Computed properties of Zr4C2SbS (P-6m2)

The starting structure is a calculated one from the Open Quantum Materials Database.

r2SCAN: meta-GGA DFT (our DFT code), gave the structure
PBEsol: plane-wave DFT (our DFT code), relaxed for itself
PET-OMat-S: machine-learned potential, relaxed for itself

Computing times, on virtual CPUs of a shared AMD EPYC server
Method | k-points | One run
r2SCAN (our DFT code) | 13×13×3 | 73 s on 1 CPU
r2SCAN (VASP) | 13×13×3 | not given
PBEsol (our DFT code) | 13×13×3 | 36 s on 1 CPU
r2SCAN+SOC (our DFT code) | 13×13×3 | 2.8 min on 1 CPU
HSE06 (our DFT code) | 12×12×3 | 61 s on 8 CPUs
PET-OMat-S | n/a | under 1 s on 1 CPU
One run is the wall time to compute the 8-atom cell from scratch, at fixed geometry with those k-points, plus any analysis of its bands, orbitals and charges, which differs between methods.

The formation energy's elemental references include diamond-cubic C and the S8 molecule. The density of states is a broadened average over interpolated bands, and can be 20% or more from the value at the Fermi level itself.

The crystal is hexagonal (P-6m2). Its primitive cell in extended XYZ format, in Å:
8
Lattice="3.4378 0 0 -1.7189 2.9773 0 0 0 13.1093" pbc="T T T"
C 1.719 0.992 3.51
C 1.719 0.992 9.599
S 0 1.985 6.555
Zr 0 0 4.729
Zr 0 0 8.38
Zr 0 1.985 2.285
Zr 0 1.985 10.825
Sb 0 0 0

At 0 K, PBEsol finds no imaginary vibration at the zone centre.

Property | r2SCAN | PBEsol | PET-OMat-S
Formation energy (eV/atom) | −1.266 | −1.198 | −1.118
Volume per atom (Å³) | 16.77 | 16.25 | 16.78
Bulk modulus (GPa) | n/a | 162 | 142
Density of states at E_F (states/eV per atom) | 0.35 | 0.33 | n/a
Shear modulus (GPa) | n/a | 89 | 84
Debye temperature from elasticity (K) | n/a | 468 | 457
Highest phonon at Γ (cm⁻¹) | n/a | 572 | 545

It has no band gap in r2SCAN, and the states at the Fermi level are mainly Zr d. It has none in HSE06 either.